Crystal record: Au4Zr2Se3S3 (Cm)

Au4Zr2Se3S3 was modelled from Cu2ZrS3 (C2/m) by replacing 50% of the S by Se in an ordered pattern, then replacing Cu by Au.

Method
We optimised the atoms and lattice with plane-wave PBEsol in our DFT code, keeping the symmetry. For comparison we relaxed it with the hybrid HSE06 (our DFT code) and the hybrid PBEsol0+SOC (our DFT code).

Computing times, on virtual CPUs of a shared AMD EPYC server
Method | k-points | One run
PBEsol (our DFT code) | 6×4×6 | 2 min on 1 CPU
r2SCAN (our DFT code) | 6×4×6 | 2.2 min on 1 CPU
HSE06 (our DFT code) | 4×3×4 | 80 s on 4 CPUs
PBEsol0+SOC (our DFT code) | 4×3×4 | 3.9 min on 16 CPUs
HSE06 (VASP) | 3×2×3 | not given
One run is the wall time to compute the 12-atom cell from scratch, at fixed geometry with those k-points, plus any analysis of its bands, orbitals and charges, which differs between methods. Semilocal runs correct the energies, forces and stresses of HSE06 (our DFT code) and PBEsol0+SOC (our DFT code) for a coarse k-mesh, and a single run's time leaves them out.

An atom moved by 1.1 Å as the cell relaxed, so its bonds may not be those that it was built with. The cell's proportions changed by 30% as it relaxed. The formation energy's elemental references include the S8 molecule. PBEsol0 is a global hybrid on PBEsol. The HSE06 k-mesh is coarse, which can put its gap about 0.05 eV off.

Properties
Property | PBEsol | HSE06 | PBEsol0+SOC
Band gap (eV) | 0.12 | 1.33 | 1.80
Formation energy (eV/atom) | −0.656 | −0.781 | n/a
Volume per atom (Å³) | 24.31 | 26.03 | 24.84
Highest TO phonon at Γ (cm⁻¹) | 409 | n/a | n/a

Local-orbital WC in the program SIESTA has no result, as its relaxation didn't settle in 14 steps. The machine-learned potential PET-OMat-S+D3(BJ) has no result, as it relaxes the crystal to another structure.

Stability
At 0 K, PBEsol finds a vibration that is very soft or unstable.

Structure
The crystal is monoclinic (Cm). Its primitive cell in extended XYZ format, in Å:
12
Lattice="-3.8367 0 0 0 -1.3907 8.2179 1.9184 9.3724 -0.7093" pbc="T T T"
Se 0 0.465 6.815
Se -1.918 7.561 0.94
Se -1.918 3.549 6.546
S 0 4.522 0.961
S 0 6.123 5.216
S -1.918 1.687 2.294
Au 0 0.671 0.976
Au -1.918 7.219 6.195
Au 0 5.027 3.204
Au -1.918 2.933 4.212
Zr 0 5.263 7.528
Zr -1.918 2.87 0.164